Relaxed structures from a DFT study of interstitial B in GeSe (Pnma)

They can include metastable forms and reference structures, such as a clean host or a free molecule. Learned potentials proposed many of the starting structures, and made any amorphous part.

A periodic cell (BGe24Se24, charge +3), relaxed in r2SCAN+rVV10:
49
Lattice="0 -3.7969 -9.0978 0 -11.3908 0 -10.9665 0 -4.5489" pbc="T T T"
Ge -9.868 -14.323 -13.057
Se -9.351 -12.271 -11.549
Se -9.189 -8.523 -11.53
Se -9.279 -4.742 -11.399
Ge -6.825 -12.297 -10.659
Ge -6.841 -4.671 -10.675
Ge -6.586 -8.449 -10.642
Ge -1.389 -8.668 -9.613
Ge -1.381 -4.81 -9.611
Se -3.945 -12.562 -9.289
Se -3.9 -8.624 -9.135
Se -7.119 -10.351 -9.023
Se -7.064 -6.587 -8.976
Se -3.852 -4.837 -9.038
Se -7.243 -2.777 -9.028
Ge -9.551 -6.569 -8.481
Ge -9.715 -2.874 -8.411
Ge -10.004 -10.415 -8.254
Ge -4.782 -10.631 -7.75
Ge -4.103 -2.891 -7.394
Ge -4.025 -6.796 -7.319
Se -1.461 -6.616 -6.906
Se -9.358 -12.346 -6.755
Se -9.372 -8.423 -6.757
Se -9.229 -4.718 -6.757
Se -1.564 -2.841 -6.786
Ge -6.86 -8.419 -6.405
Ge -6.857 -12.341 -6.309
Ge -6.669 -4.682 -6.219
Se -1.731 -10.445 -6.144
Ge -0.283 -8.362 -5.451
Ge -0.351 -12.441 -5.392
Ge -1.222 -4.733 -5.133
Se -7.341 -10.357 -4.737
Se -7.07 -6.623 -4.583
Se -7.022 -2.772 -4.557
Se -3.705 -4.743 -4.521
Se -3.985 -8.798 -4.413
Se -3.981 -12.085 -4.335
B -2.696 -10.456 -4.303
Ge -9.589 -6.579 -4.226
Ge -9.523 -2.773 -4.097
Ge -5.427 -10.409 -3.079
Ge -4.091 -6.649 -2.835
Ge -4.047 -2.874 -2.767
Se -1.478 -10.513 -2.565
Se -1.646 -6.69 -2.319
Se -1.56 -2.901 -2.169
Ge -1.468 -8.614 -0.728

A periodic cell (BGe24Se24, charge +1), relaxed in r2SCAN+rVV10:
49
Lattice="0 -3.7969 -9.0978 0 -11.3908 0 -10.9665 0 -4.5489" pbc="T T T"
B -9.084 -14.26 -12.492
Se -9.243 -8.507 -11.458
Se -9.103 -12.495 -11.396
Se -9.065 -4.608 -11.336
Ge -6.767 -8.489 -10.81
Ge -6.615 -12.305 -10.718
Ge -6.597 -4.689 -10.661
Se -7.114 -10.386 -9.136
Se -7.072 -6.638 -9.064
Se -3.702 -12.418 -9.045
Se -3.702 -8.6 -9.025
Se -3.751 -4.803 -9.019
Se -7.031 -2.778 -8.998
Ge -0.108 -14.226 -8.637
Ge -9.608 -10.421 -8.631
Ge -9.575 -6.598 -8.622
Ge -9.568 -2.821 -8.605
Ge -4.044 -10.517 -7.36
Ge -4.066 -2.884 -7.371
Ge -3.996 -6.741 -7.295
Se -9.357 -12.284 -6.917
Se -9.414 -8.529 -6.926
Se -9.322 -4.717 -6.901
Se -1.564 -10.48 -6.767
Se -1.547 -6.662 -6.661
Se -1.575 -2.952 -6.656
Ge -6.924 -12.238 -6.264
Ge -6.964 -8.524 -6.272
Ge -6.85 -4.691 -6.318
Ge -1.276 -12.301 -5.039
Ge -1.355 -8.591 -5.022
Ge -1.384 -4.903 -4.779
Se -3.807 -12.414 -4.6
Se -3.895 -8.569 -4.627
Se -7.183 -6.603 -4.627
Se -3.934 -4.748 -4.594
Se -7.16 -2.794 -4.627
Se -7.37 -10.408 -4.532
Ge -9.612 -6.681 -4.004
Ge -9.584 -2.745 -3.975
Ge -4.275 -10.486 -2.98
Ge -4.252 -6.659 -2.943
Ge -4.218 -2.88 -2.88
Se -1.71 -6.549 -2.508
Se -1.78 -10.437 -2.381
Se -1.677 -2.875 -2.288
Ge -1.304 -8.508 -0.73
Ge -1.282 -4.804 -0.663
Ge -1.441 -0.897 -0.732

A periodic cell (BGe24Se24, charge -1), relaxed in r2SCAN+rVV10:
49
Lattice="0 -3.7969 -9.0978 0 -11.3908 0 -10.9665 0 -4.5489" pbc="T T T"
Ge -9.723 -6.321 -13.005
Se -9.216 -12.518 -11.935
Se -9.282 -8.648 -11.318
Se -9.532 -4.977 -10.874
Ge -6.813 -12.279 -10.81
Ge -6.835 -8.538 -10.762
Ge -6.933 -4.74 -10.697
Ge -1.573 -4.714 -9.523
Se -4.284 -4.672 -9.185
Se -3.817 -12.345 -9.084
Se -7.163 -10.398 -9.058
Se -3.774 -8.567 -9.129
Se -7.29 -2.738 -9.125
Se -7.086 -6.693 -8.997
Ge -9.598 -6.602 -8.807
Ge -9.793 -2.838 -8.588
Ge -9.622 -10.193 -8.441
Ge -4.17 -10.467 -7.476
Ge -4.232 -6.629 -7.511
Ge -4.458 -2.785 -7.477
Se -9.373 -4.729 -6.987
Se -9.222 -12.213 -6.9
Se -1.73 -10.454 -6.784
Se -1.793 -6.641 -6.773
Se -1.914 -2.874 -6.777
Se -9.397 -8.652 -6.387
Ge -6.692 -12.3 -6.277
Ge -6.871 -4.591 -6.297
Ge -5.791 -8.409 -5.961
Ge -1.354 -8.534 -5.164
Ge -1.46 -12.376 -5.111
Ge -1.493 -4.709 -5.062
Ge -10.053 -11.449 -4.652
Se -6.929 -10.333 -4.643
B -8.856 -9.751 -4.634
Se -6.968 -6.463 -4.607
Se -7.251 -2.718 -4.585
Se -3.901 -12.352 -4.386
Se -3.919 -4.806 -4.425
Se -3.83 -8.615 -4.332
Ge -9.459 -6.502 -4.092
Ge -4.107 -2.915 -2.733
Ge -4.091 -6.651 -2.634
Ge -4.196 -10.57 -2.538
Se -1.693 -10.567 -2.25
Se -1.596 -6.712 -2.229
Se -1.595 -2.856 -2.199
Ge -0.843 -8.772 -0.669
Ge -1.231 -4.8 -0.571

A periodic cell (BGe24Se24, atomic moments summing to 0.6 μB), relaxed in r2SCAN+rVV10:
49
Lattice="0 -3.7969 -9.0978 0 -11.3908 0 -10.9665 0 -4.5489" pbc="T T T"
Ge -9.666 -10.449 -13.046
Ge -9.633 -6.459 -13.001
B -9.068 -14.158 -12.435
Se -9.251 -8.463 -11.424
Se -9.017 -12.413 -11.338
Se -8.987 -4.53 -11.296
Ge -6.753 -8.453 -10.798
Ge -6.535 -12.252 -10.664
Ge -6.502 -4.645 -10.612
Se -7.073 -10.33 -9.096
Se -3.723 -8.673 -9.08
Se -3.64 -12.472 -9.021
Se -7.057 -6.607 -9.045
Se -3.656 -4.829 -9.008
Se -6.977 -2.737 -8.941
Ge -9.597 -10.369 -8.651
Ge -9.582 -6.55 -8.666
Ge -0.091 -14.214 -8.552
Ge -9.537 -2.748 -8.649
Ge -4.022 -10.568 -7.372
Ge -3.992 -6.776 -7.355
Ge -3.996 -2.95 -7.33
Se -9.422 -8.475 -6.954
Se -9.374 -12.227 -6.925
Se -9.391 -4.664 -6.946
Se -1.555 -10.524 -6.762
Se -1.576 -6.728 -6.677
Se -1.545 -2.97 -6.599
Ge -6.946 -12.173 -6.254
Ge -6.974 -8.464 -6.275
Ge -6.933 -4.642 -6.34
Ge -1.303 -12.333 -4.989
Ge -1.377 -8.629 -5.028
Ge -1.477 -4.947 -4.708
Se -4.041 -4.83 -4.72
Se -3.841 -12.429 -4.619
Se -3.919 -8.646 -4.627
Se -7.246 -6.551 -4.635
Se -7.221 -2.742 -4.644
Se -7.378 -10.338 -4.518
Ge -4.306 -6.71 -3.009
Ge -4.286 -2.965 -2.964
Ge -4.205 -10.535 -2.923
Se -1.781 -6.642 -2.563
Se -1.808 -2.998 -2.474
Se -1.732 -10.495 -2.35
Ge -1.348 -4.843 -0.804
Ge -1.241 -8.55 -0.695
Ge -1.247 -1.009 -0.698

A periodic cell (BGe24Se24, charge +2, atomic moments summing to 0.6 μB), relaxed in r2SCAN+rVV10:
49
Lattice="0 -3.7969 -9.0978 0 -11.3908 0 -10.9665 0 -4.5489" pbc="T T T"
Ge -9.911 -14.328 -13.059
Se -9.358 -12.253 -11.571
Se -9.181 -8.534 -11.535
Se -9.316 -4.746 -11.404
Ge -6.881 -12.299 -10.693
Ge -6.573 -8.454 -10.666
Ge -6.88 -4.649 -10.673
Ge -1.416 -8.699 -9.585
Se -3.957 -12.575 -9.317
Ge -1.38 -4.906 -9.298
Se -3.932 -8.628 -9.161
Se -7.127 -10.352 -9.059
Se -3.904 -4.811 -9.084
Se -7.047 -6.586 -8.988
Se -7.332 -2.765 -9.047
Ge -9.518 -6.579 -8.431
Ge -10.18 -10.342 -8.295
Ge -9.805 -2.875 -8.318
Ge -4.83 -10.641 -7.78
Ge -4.075 -6.754 -7.379
Ge -4.141 -2.883 -7.421
Se -1.506 -6.561 -7.074
Se -1.612 -2.785 -6.754
Se -9.383 -12.331 -6.729
Se -9.333 -8.442 -6.734
Se -9.183 -4.759 -6.675
Ge -6.821 -8.469 -6.359
Ge -6.888 -12.357 -6.318
Se -1.647 -10.454 -6.158
Ge -6.612 -4.696 -6.187
Ge -0.231 -12.434 -5.354
Ge -0.221 -8.409 -5.419
Ge -1.223 -4.741 -5.219
Se -7.33 -10.39 -4.704
Se -7.008 -6.648 -4.555
Se -3.972 -8.779 -4.459
Se -3.687 -4.735 -4.506
Se -7.003 -2.772 -4.541
Se -3.952 -12.064 -4.361
B -2.664 -10.421 -4.351
Ge -9.554 -6.557 -4.32
Ge -9.508 -2.78 -4.112
Ge -5.384 -10.4 -3.064
Ge -4.056 -6.648 -2.84
Ge -3.983 -2.839 -2.764
Se -1.495 -10.515 -2.609
Se -1.612 -6.692 -2.329
Se -1.52 -2.882 -2.048
Ge -1.469 -8.652 -0.774

A periodic cell (BGe24Se24, charge -1), relaxed in r2SCAN+rVV10:
49
Lattice="0 -3.7969 -9.0978 0 -11.3908 0 -10.9665 0 -4.5489" pbc="T T T"
Ge -9.752 -10.423 -12.994
Ge -9.7 -6.357 -12.89
B -9.045 -14.142 -12.416
Se -9.273 -8.415 -11.388
Se -8.954 -12.36 -11.328
Se -8.852 -4.478 -11.245
Ge -6.748 -8.435 -10.797
Ge -6.49 -12.22 -10.639
Ge -6.384 -4.607 -10.56
Se -7.043 -10.309 -9.075
Se -3.784 -8.76 -9.079
Se -3.531 -12.527 -9.01
Se -7.04 -6.585 -9.038
Se -3.437 -4.876 -9.001
Se -6.896 -2.7 -8.885
Ge -9.596 -10.301 -8.724
Ge -9.59 -6.483 -8.736
Ge -9.488 -2.677 -8.712
Ge -0.07 -14.286 -8.502
Ge -3.997 -10.668 -7.364
Ge -3.954 -6.785 -7.381
Ge -3.912 -3.028 -7.345
Se -9.375 -12.159 -6.981
Se -9.441 -8.412 -7.013
Se -9.494 -4.601 -7
Se -1.538 -10.566 -6.709
Se -1.583 -6.787 -6.67
Se -1.497 -2.984 -6.529
Ge -7.044 -4.587 -6.39
Ge -7.005 -8.393 -6.292
Ge -6.97 -12.127 -6.249
Ge -1.422 -8.654 -4.988
Ge -1.312 -12.367 -4.911
Se -4.175 -4.869 -4.852
Se -3.978 -8.716 -4.66
Se -7.342 -6.488 -4.67
Se -7.318 -2.702 -4.68
Se -3.86 -12.408 -4.599
Ge -1.6 -4.985 -4.604
Se -7.393 -10.282 -4.52
Ge -4.439 -6.746 -3.122
Ge -4.397 -3.019 -3.057
Ge -4.082 -10.544 -2.845
Se -1.959 -6.706 -2.604
Se -1.976 -3.111 -2.537
Se -1.608 -10.502 -2.34
Ge -1.452 -4.929 -0.862
Ge -0.934 -1.109 -0.684
Ge -1.097 -8.531 -0.611

A periodic cell (BGe24Se24, charge +3), relaxed in HSE06:
49
Lattice="0 -3.7969 -9.0978 0 -11.3908 0 -10.9665 0 -4.5489" pbc="T T T"
Ge -9.858 -14.316 -13.048
Se -9.347 -12.262 -11.542
Se -9.197 -8.53 -11.532
Se -9.285 -4.74 -11.393
Ge -6.823 -12.274 -10.652
Ge -6.855 -4.685 -10.662
Ge -6.604 -8.452 -10.636
Ge -1.392 -8.649 -9.628
Ge -1.376 -4.813 -9.632
Se -3.924 -12.557 -9.295
Se -3.896 -8.603 -9.16
Se -7.115 -10.348 -9.016
Se -7.071 -6.589 -8.969
Se -3.839 -4.844 -9.046
Se -7.229 -2.774 -9.026
Ge -9.554 -6.56 -8.468
Ge -9.689 -2.882 -8.398
Ge -10.008 -10.409 -8.245
Ge -4.751 -10.613 -7.78
Ge -4.077 -2.891 -7.404
Ge -4.019 -6.794 -7.328
Se -1.459 -6.625 -6.912
Se -9.377 -8.425 -6.756
Se -1.543 -2.857 -6.802
Se -9.362 -12.343 -6.745
Se -9.221 -4.723 -6.745
Ge -6.871 -8.426 -6.39
Ge -6.861 -12.341 -6.309
Ge -6.683 -4.683 -6.204
Se -1.716 -10.446 -6.122
Ge -0.301 -8.367 -5.457
Ge -0.368 -12.452 -5.397
Ge -1.23 -4.751 -5.14
Se -7.342 -10.367 -4.733
Se -7.085 -6.627 -4.585
Se -7.052 -2.763 -4.562
Se -3.709 -4.754 -4.53
Se -3.98 -8.81 -4.41
Se -3.995 -12.07 -4.316
B -2.698 -10.449 -4.295
Ge -9.595 -6.583 -4.223
Ge -9.549 -2.766 -4.09
Ge -5.412 -10.409 -3.072
Ge -4.084 -6.657 -2.841
Ge -4.048 -2.878 -2.777
Se -1.48 -10.505 -2.575
Se -1.651 -6.691 -2.31
Se -1.566 -2.901 -2.192
Ge -1.45 -8.617 -0.73

A periodic cell (BGe24Se24, charge +2, net moment 1 μB), relaxed in HSE06:
49
Lattice="0 -3.7969 -9.0978 0 -11.3908 0 -10.9665 0 -4.5489" pbc="T T T"
Ge -9.875 -14.323 -13.08
Se -9.345 -12.261 -11.567
Se -9.198 -8.535 -11.523
Se -9.323 -4.743 -11.416
Ge -6.861 -12.285 -10.678
Ge -6.614 -8.457 -10.673
Ge -6.9 -4.662 -10.663
Ge -1.421 -8.686 -9.591
Se -3.933 -12.562 -9.331
Ge -1.387 -4.916 -9.284
Se -3.934 -8.602 -9.207
Se -7.12 -10.351 -9.051
Se -3.913 -4.783 -9.103
Se -7.058 -6.585 -8.987
Se -7.315 -2.764 -9.037
Ge -9.523 -6.573 -8.412
Ge -10.183 -10.298 -8.286
Ge -9.768 -2.869 -8.27
Ge -4.8 -10.61 -7.829
Ge -4.089 -6.726 -7.424
Ge -4.123 -2.859 -7.425
Se -1.531 -6.555 -7.158
Se -1.59 -2.801 -6.791
Se -9.376 -12.343 -6.68
Se -9.333 -8.444 -6.727
Se -9.172 -4.772 -6.658
Ge -6.897 -12.376 -6.3
Ge -6.826 -8.486 -6.345
Ge -6.628 -4.702 -6.161
Se -1.64 -10.461 -6.132
Ge -0.264 -12.45 -5.368
Ge -0.242 -8.427 -5.405
Ge -1.22 -4.782 -5.267
Se -7.316 -10.401 -4.69
Se -7.032 -6.661 -4.555
Se -3.959 -8.798 -4.454
Se -3.677 -4.744 -4.527
Se -7.035 -2.783 -4.523
Se -3.944 -12.059 -4.334
B -2.659 -10.41 -4.327
Ge -9.564 -6.556 -4.279
Ge -9.541 -2.768 -4.124
Ge -5.352 -10.419 -3.048
Ge -4.054 -6.66 -2.861
Ge -3.977 -2.859 -2.759
Se -1.49 -10.49 -2.615
Se -1.622 -6.687 -2.328
Se -1.525 -2.889 -2.051
Ge -1.45 -8.638 -0.776

A periodic cell (BGe24Se24, charge +1), relaxed in HSE06:
49
Lattice="0 -3.7969 -9.0978 0 -11.3908 0 -10.9665 0 -4.5489" pbc="T T T"
Ge -9.572 -6.543 -13.06
B -9.098 -14.278 -12.471
Se -9.132 -12.501 -11.388
Se -9.249 -8.504 -11.441
Se -9.067 -4.614 -11.317
Ge -6.786 -8.486 -10.802
Ge -6.662 -12.307 -10.715
Ge -6.618 -4.688 -10.649
Se -3.706 -12.427 -9.065
Se -7.122 -10.383 -9.129
Se -7.084 -6.634 -9.056
Se -3.691 -8.617 -9.042
Se -3.754 -4.811 -9.026
Se -7.033 -2.782 -8.993
Ge -0.112 -14.255 -8.622
Ge -9.606 -10.413 -8.623
Ge -9.581 -6.591 -8.613
Ge -9.56 -2.824 -8.605
Ge -4.037 -10.53 -7.377
Ge -4.079 -2.882 -7.388
Ge -3.985 -6.757 -7.312
Se -9.35 -12.295 -6.928
Se -9.412 -8.51 -6.92
Se -9.309 -4.715 -6.899
Se -1.567 -10.478 -6.766
Se -1.551 -6.644 -6.652
Se -1.594 -2.968 -6.654
Ge -6.849 -4.691 -6.305
Ge -6.936 -12.239 -6.243
Ge -6.975 -8.524 -6.249
Ge -1.271 -12.302 -5.049
Ge -1.355 -8.586 -5.036
Ge -1.388 -4.901 -4.764
Se -3.788 -12.401 -4.606
Se -3.881 -8.564 -4.638
Se -7.175 -6.602 -4.611
Se -3.94 -4.743 -4.599
Se -7.148 -2.798 -4.618
Se -7.405 -10.411 -4.513
Ge -9.604 -6.68 -3.985
Ge -4.238 -10.472 -2.991
Ge -4.224 -6.656 -2.958
Ge -4.191 -2.87 -2.894
Se -1.692 -6.536 -2.556
Se -1.757 -10.427 -2.403
Se -1.663 -2.861 -2.276
Ge -1.459 -0.879 -0.755
Ge -1.298 -8.503 -0.741
Ge -1.274 -4.824 -0.681

A periodic cell (BGe24Se24, net moment 1 μB), relaxed in HSE06:
49
Lattice="0 -3.7969 -9.0978 0 -11.3908 0 -10.9665 0 -4.5489" pbc="T T T"
Ge -9.652 -10.457 -13.024
Ge -9.618 -6.458 -12.988
B -9.082 -14.176 -12.421
Se -9.253 -8.462 -11.411
Se -9.034 -12.421 -11.328
Se -8.997 -4.537 -11.285
Ge -6.768 -8.46 -10.786
Ge -6.576 -12.263 -10.656
Ge -6.539 -4.647 -10.603
Se -7.089 -10.338 -9.084
Se -3.713 -8.68 -9.096
Se -3.649 -12.486 -9.032
Se -7.077 -6.608 -9.042
Se -3.647 -4.82 -9.009
Se -6.989 -2.744 -8.937
Ge -9.589 -6.551 -8.659
Ge -9.602 -10.367 -8.644
Ge -9.54 -2.759 -8.644
Ge -0.094 -14.238 -8.541
Ge -4.01 -10.575 -7.392
Ge -3.971 -6.775 -7.372
Ge -4.012 -2.945 -7.34
Se -9.375 -12.242 -6.934
Se -9.425 -8.463 -6.95
Se -9.373 -4.668 -6.944
Se -1.553 -10.519 -6.765
Se -1.572 -6.713 -6.667
Se -1.561 -2.958 -6.59
Ge -6.991 -8.466 -6.255
Ge -6.921 -4.639 -6.327
Ge -6.965 -12.175 -6.233
Ge -1.306 -12.323 -4.992
Ge -1.378 -8.624 -5.038
Ge -1.484 -4.944 -4.71
Se -4.042 -4.828 -4.727
Se -3.825 -12.408 -4.616
Se -3.908 -8.646 -4.643
Se -7.237 -6.547 -4.623
Se -7.209 -2.744 -4.634
Se -7.41 -10.34 -4.502
Ge -4.282 -6.707 -3.03
Ge -4.253 -2.957 -2.983
Ge -4.164 -10.519 -2.923
Se -1.767 -6.632 -2.608
Se -1.785 -2.997 -2.485
Se -1.693 -10.485 -2.368
Ge -1.34 -4.854 -0.825
Ge -1.252 -8.545 -0.703
Ge -1.253 -0.995 -0.715

A periodic cell (BGe24Se24, charge -1), relaxed in HSE06:
49
Lattice="0 -3.7969 -9.0978 0 -11.3908 0 -10.9665 0 -4.5489" pbc="T T T"
Ge -9.646 -6.401 -13.008
Se -9.282 -12.611 -11.991
Se -9.332 -8.74 -11.25
Ge -6.887 -12.342 -10.916
Se -9.493 -5.044 -10.876
Ge -6.86 -8.603 -10.807
Ge -6.824 -4.798 -10.665
Ge -1.261 -8.504 -9.594
Ge -1.473 -4.587 -9.443
Se -4.342 -4.669 -9.241
Se -7.262 -2.763 -9.171
Se -3.797 -12.314 -9.113
Se -7.175 -10.474 -9.135
Se -3.805 -8.527 -9.145
Se -7.072 -6.773 -9.024
Ge -9.57 -6.631 -8.845
Ge -9.725 -2.926 -8.601
Ge -9.613 -10.211 -8.44
Ge -4.324 -6.593 -7.55
Ge -4.243 -10.445 -7.514
Ge -4.477 -2.798 -7.528
Se -9.094 -12.266 -6.958
Se -9.299 -4.779 -6.983
Se -1.818 -10.424 -6.765
Se -1.86 -6.611 -6.8
Se -1.967 -2.842 -6.797
Se -9.401 -8.693 -6.375
Ge -6.817 -4.632 -6.275
Ge -6.597 -12.31 -6.223
Ge -5.874 -8.384 -5.909
Ge -1.406 -8.485 -5.183
Ge -1.496 -12.348 -5.114
Ge -1.489 -4.689 -5.119
Ge -9.944 -11.616 -4.751
B -8.903 -9.819 -4.684
Se -6.932 -10.331 -4.624
Se -6.991 -6.483 -4.557
Se -7.181 -2.764 -4.581
Se -3.879 -4.738 -4.363
Se -3.878 -12.325 -4.32
Se -3.848 -8.583 -4.317
Ge -9.496 -6.557 -4.079
Ge -4.12 -6.611 -2.637
Ge -4.017 -2.864 -2.629
Ge -4.165 -10.525 -2.509
Se -1.686 -10.463 -2.173
Se -1.614 -6.602 -2.233
Se -1.516 -2.754 -2.102
Ge -1.05 -8.52 -0.639

A periodic cell (BGe24Se24, charge -1), relaxed in HSE06:
49
Lattice="0 -3.7969 -9.0978 0 -11.3908 0 -10.9665 0 -4.5489" pbc="T T T"
Ge -9.738 -10.431 -12.966
Ge -9.687 -6.35 -12.866
B -9.062 -14.139 -12.392
Se -9.258 -8.417 -11.365
Se -8.97 -12.376 -11.305
Se -8.863 -4.47 -11.224
Ge -6.753 -8.438 -10.774
Ge -6.513 -12.229 -10.622
Ge -6.41 -4.609 -10.537
Se -7.073 -10.306 -9.063
Se -3.772 -8.751 -9.11
Se -3.53 -12.532 -9.026
Se -7.05 -6.58 -9.018
Se -3.44 -4.857 -8.998
Se -6.913 -2.695 -8.874
Ge -9.612 -10.315 -8.699
Ge -9.589 -6.496 -8.727
Ge -9.485 -2.691 -8.699
Ge -0.072 -14.274 -8.494
Ge -3.986 -10.653 -7.394
Ge -3.936 -6.789 -7.398
Ge -3.905 -3.016 -7.353
Se -9.381 -12.178 -6.967
Se -9.448 -8.418 -7.011
Se -9.476 -4.614 -7.005
Se -1.545 -10.569 -6.722
Se -1.575 -6.785 -6.687
Se -1.509 -2.975 -6.541
Ge -7.039 -4.587 -6.362
Ge -7.025 -8.411 -6.283
Ge -6.987 -12.132 -6.232
Ge -1.421 -8.645 -5.003
Ge -1.316 -12.372 -4.927
Se -4.17 -4.87 -4.869
Se -3.956 -8.717 -4.666
Se -7.338 -6.501 -4.66
Se -7.314 -2.703 -4.656
Se -3.841 -12.407 -4.611
Ge -1.604 -4.972 -4.639
Se -7.422 -10.287 -4.515
Ge -4.407 -6.729 -3.143
Ge -4.37 -3.014 -3.077
Ge -4.047 -10.541 -2.85
Se -1.943 -6.714 -2.637
Se -1.963 -3.119 -2.577
Se -1.594 -10.485 -2.334
Ge -1.45 -4.946 -0.908
Ge -0.97 -1.095 -0.696
Ge -1.101 -8.505 -0.601

A periodic cell (BGe24Se24, charge +3), relaxed in DD-RSH-CAM:
49
Lattice="0 -3.7969 -9.0978 0 -11.3908 0 -10.9665 0 -4.5489" pbc="T T T"
Ge -9.879 -14.316 -13.051
Se -9.34 -12.26 -11.549
Se -9.189 -8.533 -11.537
Se -9.287 -4.74 -11.392
Ge -6.809 -12.274 -10.651
Ge -6.851 -4.682 -10.659
Ge -6.584 -8.449 -10.638
Ge -1.381 -8.65 -9.626
Ge -1.369 -4.817 -9.622
Se -3.926 -12.559 -9.294
Se -3.894 -8.607 -9.16
Se -7.117 -10.344 -9.016
Se -7.069 -6.588 -8.964
Se -3.843 -4.847 -9.048
Se -7.235 -2.772 -9.021
Ge -9.562 -6.559 -8.471
Ge -9.705 -2.881 -8.397
Ge -10.018 -10.408 -8.25
Ge -4.758 -10.615 -7.768
Ge -4.088 -2.895 -7.4
Ge -4.029 -6.798 -7.325
Se -1.458 -6.627 -6.914
Se -9.378 -8.423 -6.754
Se -1.543 -2.854 -6.8
Se -9.362 -12.342 -6.744
Se -9.221 -4.721 -6.742
Ge -6.861 -8.424 -6.397
Ge -6.854 -12.34 -6.313
Ge -6.668 -4.683 -6.204
Se -1.721 -10.445 -6.125
Ge -0.291 -8.373 -5.456
Ge -0.357 -12.443 -5.395
Ge -1.218 -4.752 -5.139
Se -7.351 -10.364 -4.739
Se -7.078 -6.629 -4.584
Se -7.046 -2.761 -4.56
Se -3.707 -4.753 -4.533
Se -3.984 -8.809 -4.408
Se -3.999 -12.072 -4.317
B -2.702 -10.45 -4.295
Ge -9.6 -6.584 -4.234
Ge -9.554 -2.766 -4.095
Ge -5.425 -10.409 -3.072
Ge -4.093 -6.656 -2.837
Ge -4.057 -2.879 -2.774
Se -1.481 -10.509 -2.575
Se -1.651 -6.693 -2.314
Se -1.563 -2.899 -2.193
Ge -1.442 -8.618 -0.727

A periodic cell (BGe24Se24, charge +2, net moment 1 μB), relaxed in DD-RSH-CAM:
49
Lattice="0 -3.7969 -9.0978 0 -11.3908 0 -10.9665 0 -4.5489" pbc="T T T"
Ge -9.909 -14.324 -13.066
Se -9.339 -12.247 -11.581
Se -9.187 -8.545 -11.532
Se -9.328 -4.744 -11.402
Ge -6.863 -12.284 -10.69
Ge -6.573 -8.449 -10.673
Ge -6.892 -4.662 -10.66
Ge -1.411 -8.695 -9.587
Se -3.955 -12.569 -9.32
Ge -1.383 -4.914 -9.303
Se -3.931 -8.611 -9.18
Se -7.118 -10.347 -9.065
Se -3.913 -4.819 -9.084
Se -7.038 -6.588 -8.979
Se -7.328 -2.759 -9.044
Ge -9.519 -6.569 -8.424
Ge -10.182 -10.333 -8.299
Ge -9.799 -2.884 -8.293
Ge -4.81 -10.625 -7.793
Ge -4.077 -6.755 -7.38
Ge -4.131 -2.883 -7.426
Se -1.504 -6.563 -7.108
Se -1.593 -2.801 -6.769
Se -9.39 -12.325 -6.717
Se -9.339 -8.44 -6.732
Se -9.173 -4.77 -6.658
Ge -6.816 -8.477 -6.366
Ge -6.889 -12.358 -6.323
Ge -6.611 -4.7 -6.171
Se -1.628 -10.45 -6.126
Ge -0.23 -12.433 -5.363
Ge -0.236 -8.398 -5.418
Ge -1.221 -4.766 -5.234
Se -7.327 -10.395 -4.711
Se -7.016 -6.665 -4.566
Se -3.976 -8.79 -4.452
Se -3.682 -4.73 -4.505
Se -7.018 -2.764 -4.543
Se -3.974 -12.05 -4.344
B -2.673 -10.418 -4.339
Ge -9.56 -6.555 -4.323
Ge -9.528 -2.777 -4.114
Ge -5.384 -10.405 -3.053
Ge -4.065 -6.656 -2.848
Ge -3.991 -2.831 -2.758
Se -1.493 -10.499 -2.616
Se -1.621 -6.698 -2.325
Se -1.516 -2.892 -2.059
Ge -1.461 -8.654 -0.763

A periodic cell (BGe24Se24, charge +1), relaxed in DD-RSH-CAM:
49
Lattice="0 -3.7969 -9.0978 0 -11.3908 0 -10.9665 0 -4.5489" pbc="T T T"
Ge -9.618 -10.477 -13.084
Ge -9.584 -6.541 -13.061
B -9.082 -14.272 -12.472
Se -9.118 -12.497 -11.386
Se -9.247 -8.503 -11.441
Se -9.058 -4.612 -11.318
Ge -6.775 -8.485 -10.801
Ge -6.641 -12.301 -10.712
Ge -6.601 -4.689 -10.645
Se -3.712 -12.425 -9.067
Se -7.121 -10.379 -9.122
Se -3.687 -8.618 -9.044
Se -7.084 -6.635 -9.05
Se -3.762 -4.816 -9.03
Se -7.031 -2.779 -8.989
Ge -0.104 -14.257 -8.622
Ge -9.616 -10.413 -8.623
Ge -9.59 -6.593 -8.612
Ge -9.57 -2.822 -8.606
Ge -4.045 -10.529 -7.374
Ge -4.095 -2.884 -7.388
Ge -3.992 -6.757 -7.31
Se -9.35 -12.291 -6.923
Se -9.415 -8.513 -6.914
Se -9.309 -4.714 -6.896
Se -1.564 -10.479 -6.769
Se -1.548 -6.643 -6.657
Se -1.6 -2.965 -6.654
Ge -6.964 -8.517 -6.254
Ge -6.839 -4.689 -6.307
Ge -6.924 -12.24 -6.248
Ge -1.262 -12.302 -5.045
Ge -1.346 -8.586 -5.034
Ge -1.38 -4.9 -4.765
Se -3.791 -12.402 -4.61
Se -3.884 -8.562 -4.645
Se -7.177 -6.598 -4.609
Se -3.942 -4.75 -4.603
Se -7.151 -2.797 -4.616
Se -7.388 -10.407 -4.514
Ge -4.255 -10.473 -2.993
Ge -4.241 -6.66 -2.958
Ge -4.212 -2.875 -2.898
Se -1.695 -6.547 -2.553
Se -1.765 -10.43 -2.4
Se -1.673 -2.868 -2.289
Ge -1.456 -0.893 -0.753
Ge -1.299 -8.498 -0.739
Ge -1.262 -4.822 -0.682
